Computed properties of Pt2AgCu3 (Amm2)

The starting structure is that of Cu (Fm-3m), with 1/6 of the Cu replaced by Ag and 1/3 of the Cu replaced by Pt in one ordered arrangement.

How was it computed?
PBEsol: plane-wave DFT (GPAW), gave the structure
PET-OMAD-S: machine-learned potential, relaxed for itself

Computing times, on virtual CPUs of a shared server
Method | k-points | One run
PBEsol (GPAW) | 9×10×10 | 2.3 min on 6 CPUs
r2SCAN (VASP) | 9×10×10 | not given
PET-OMAD-S | n/a | under 1 s on 1 CPU
One run is the wall time to compute the 6-atom cell from scratch, at fixed geometry with those k-points, plus any analysis of its bands, orbitals and charges, which differs between methods.

The density of states is a broadened average over interpolated bands, and can be 20% or more from the value at the Fermi level itself.

What does the calculation predict?
Method | Formation energy (eV/atom) | Volume per atom (Å³) | Bulk modulus (GPa) | Density of states at E_F (states/eV per atom)
PBEsol | −0.038 | 13.62 | n/a | 0.37
PET-OMAD-S | −0.036 | 13.52 | 174 | n/a

It has no band gap in PBEsol, and the states at the Fermi level are mainly Pt d and Cu d.

What is known of its stability?
At 0 K, PET-OMAD-S finds no imaginary vibration in a supercell of 48 atoms.

Where are the atoms?
data_Pt2AgCu3
_symmetry_space_group_name_H-M 'Amm2'
_symmetry_Int_Tables_number 38
_cell_length_a 3.828
_cell_length_b 3.692
_cell_length_c 11.563
_cell_angle_alpha 90
_cell_angle_beta 90
_cell_angle_gamma 90
loop_
_atom_site_label
_atom_site_fract_x
_atom_site_fract_y
_atom_site_fract_z
Cu1 0 0 0.9986
Cu2 0.5 0 0.8334
Cu3 0.5 0 0.1674
Ag1 0 0 0.6658
Pt1 0 0 0.3359
Pt2 0.5 0 0.4989